Relaxed structures: GaAlPSb

In GaAlPSb, every Ga atom was replaced by B or In. Each began in the structure of GaAlPSb, and the atoms and the lattice relaxed within its symmetry.

GaAlPSb (P-4m2), relaxed in PBEsol (VASP):
{"group": "P-4m2", "cell": {"a": 4.096, "c": 11.602}, "sites": [["Al", "2g", 0, 0.5, 0.1114], ["Ga", "2g", 0, 0.5, 0.6109], ["P", "1b", 0.5, 0.5, 0], ["P", "1c", 0.5, 0.5, 0.5], ["Sb", "2e", 0, 0, 0.2516]]}

GaAlPSb (P-4m2), relaxed in WC (GPAW):
{"group": "P-4m2", "cell": {"a": 4.102, "c": 11.606}, "sites": [["Al", "2g", 0, 0.5, 0.1113], ["Ga", "2g", 0, 0.5, 0.6123], ["P", "1b", 0.5, 0.5, 0], ["P", "1c", 0.5, 0.5, 0.5], ["Sb", "2e", 0, 0, 0.2505]]}

BAlPSb (P-4m2), relaxed in PBEsol (VASP):
{"group": "P-4m2", "cell": {"a": 3.701, "c": 11.123}, "sites": [["Al", "2g", 0, 0.5, 0.1266], ["B", "2g", 0, 0.5, 0.5903], ["P", "1b", 0.5, 0.5, 0], ["P", "1c", 0.5, 0.5, 0.5], ["Sb", "2e", 0, 0, 0.2911]]}

InAlPSb (P-4m2), relaxed in r2SCAN (VASP):
{"group": "P-4m2", "cell": {"a": 4.251, "c": 12.088}, "sites": [["Al", "2g", 0, 0.5, 0.1035], ["In", "2g", 0, 0.5, 0.6204], ["P", "1b", 0.5, 0.5, 0], ["P", "1c", 0.5, 0.5, 0.5], ["Sb", "2e", 0, 0, 0.2324]]}

InAlPSb (P-4m2), relaxed in WC (GPAW):
{"group": "P-4m2", "cell": {"a": 4.236, "c": 12.001}, "sites": [["Al", "2g", 0, 0.5, 0.1037], ["In", "2g", 0, 0.5, 0.6202], ["P", "1b", 0.5, 0.5, 0], ["P", "1c", 0.5, 0.5, 0.5], ["Sb", "2e", 0, 0, 0.2329]]}

InAlPSb (P-4m2), held on the lattice of GaAlPSb, relaxed in r2SCAN (VASP):
{"group": "P-4m2", "cell": {"a": 4.104, "c": 11.64}, "sites": [["Al", "2g", 0, 0.5, 0.1018], ["In", "2g", 0, 0.5, 0.6201], ["P", "1b", 0.5, 0.5, 0], ["P", "1c", 0.5, 0.5, 0.5], ["Sb", "2e", 0, 0, 0.2314]]}

InAlPSb (P-4m2), held on the lattice of GaAlPSb, relaxed in PBEsol (VASP):
{"group": "P-4m2", "cell": {"a": 4.096, "c": 11.602}, "sites": [["Al", "2g", 0, 0.5, 0.1016], ["In", "2g", 0, 0.5, 0.6198], ["P", "1b", 0.5, 0.5, 0], ["P", "1c", 0.5, 0.5, 0.5], ["Sb", "2e", 0, 0, 0.2318]]}
